Monoclinic CaMgRb2I6 from first principles

This crystal was modelled from CaTlI3 (P21/m) by replacing 50% of the Ca by Mg in an ordered pattern, then replacing Tl by Rb.

Method
Structure relaxed by r2SCAN+rVV10 in our DFT code. Also run on that structure: the hybrid HSE06 (VASP). Relaxed separately: rVV10 (our DFT code).

Computing times, on virtual CPUs of a shared AMD EPYC server
Method | k-points | One run
r2SCAN+rVV10 (our DFT code) | 3×5×3 | 55 s on 2 CPUs
rVV10 (our DFT code) | 3×5×3 | 60 s on 1 CPU
mBJ (VASP) | 3×5×3 | not given
MVS (VASP) | 3×5×3 | not given
HSE06 (VASP) | 2×3×2 | not given
HISS (our DFT code) | 2×3×2 | 66 s on 2 CPUs
One run is the wall time to compute the 10-atom cell from scratch, at fixed geometry with those k-points, plus any analysis of its bands, orbitals and charges, which differs between methods.

Spin-orbit coupling is left out of the properties listed below, though the crystal holds I. The formation energy's elemental references include the I2 molecule.

Structure
data_CaMgRb2I6
_symmetry_space_group_name_H-M 'Pm'
_symmetry_Int_Tables_number 6
_cell_length_a 9.18
_cell_length_b 4.539
_cell_length_c 9.916
_cell_angle_alpha 90
_cell_angle_beta 96.9
_cell_angle_gamma 90
loop_
_atom_site_label
_atom_site_fract_x
_atom_site_fract_y
_atom_site_fract_z
Mg1 0.8338 0 0.3461
Ca1 0.1568 0.5 0.6491
I1 0.749 0 0.0695
I2 0.2699 0.5 0.9442
I3 0.3736 0 0.596
I4 0.6413 0.5 0.3973
I5 0.9166 0 0.6533
I6 0.0591 0.5 0.3314
Rb1 0.3647 0 0.2137
Rb2 0.6352 0.5 0.7995

Properties
Property | r2SCAN+rVV10 | HSE06 | rVV10
Band gap (eV) | 3.49 | 3.92 | 2.70
Formation energy (eV/atom) | −1.823 | n/a | −1.708
Volume per atom (Å³) | 41.02 | n/a | 41.17
Bulk modulus (GPa) | n/a | n/a | 16

In r2SCAN+rVV10 the gap is direct; the valence edge is mainly I p.

Stability
At 0 K, r2SCAN+rVV10 finds no imaginary vibration at the zone centre.